PdPtSi (P4/mmm)

This crystal was modelled from Pt2Si (I4/mmm) by making a 2 + 2 superlattice of Pt and Pd (001) planes.

How was it computed?
Structure relaxed by r2SCAN in the program VASP. Relaxed separately: the machine-learned potential PET-OMat-S.

Computing times, on virtual CPUs of a shared Intel Xeon server
Method | k-points | One run
r2SCAN (VASP) | 9×9×3 | not given
PET-OMat-S | n/a | under 1 s on 1 CPU
PBEsol+DMFT (w2dynamics) | 10×10×4 | 12 min on 8 CPUs
One run is the wall time to compute the 12-atom cell from scratch, at fixed geometry with those k-points, plus any analysis of its bands, orbitals and charges, which differs between methods. DMFT's k-points and times are for primitive cells, which can have fewer atoms, and one run covers its bands and all the iterations of its loop.

The density of states is a broadened average over interpolated bands, and can be 20% or more from the value at the Fermi level itself.

Where are the atoms?
The crystal is tetragonal (P4/mmm). Its primitive cell in extended XYZ format, in Å:
12
Lattice="0 -3.9511 0 -3.9511 0 0 0 0 -11.8525" pbc="T T T"
Si 0 0 -0.008
Si 0 0 -5.919
Si -1.976 -1.976 -2.963
Si -1.976 -1.976 -8.889
Pd 0 -1.976 -10.355
Pd -1.976 0 -7.424
Pd -1.976 0 -10.355
Pd 0 -1.976 -7.424
Pt 0 -1.976 -4.46
Pt -1.976 0 -1.467
Pt -1.976 0 -4.46
Pt 0 -1.976 -1.467

What does the calculation predict?
Property | r2SCAN | PET-OMat-S
Formation energy (eV/atom) | −0.705 | −0.681
Volume per atom (Å³) | 15.42 | 15.70
Bulk modulus (GPa) | 200 | 174
Density of states within 0.4 eV of E_F (states/eV per atom) | 0.32 | n/a
Shear modulus (GPa) | 64 | 41
Debye temperature from elasticity (K) | 312 | 254

It has no band gap in r2SCAN, and the states at the Fermi level are mainly Pd d and Pt d. Dynamical mean-field theory (PBEsol+DMFT in w2dynamics; U = 5.1 eV and J = 0.7 eV on Pd d) describes the paramagnet at 600 K. Such results depend on U and J. The paramagnet is a Fermi liquid. It has a mass enhancement of 1.0 and no large unscreened d moment.

What is known of its stability?
At 0 K, PBEsol in the program VASP finds no imaginary vibration at the zone centre.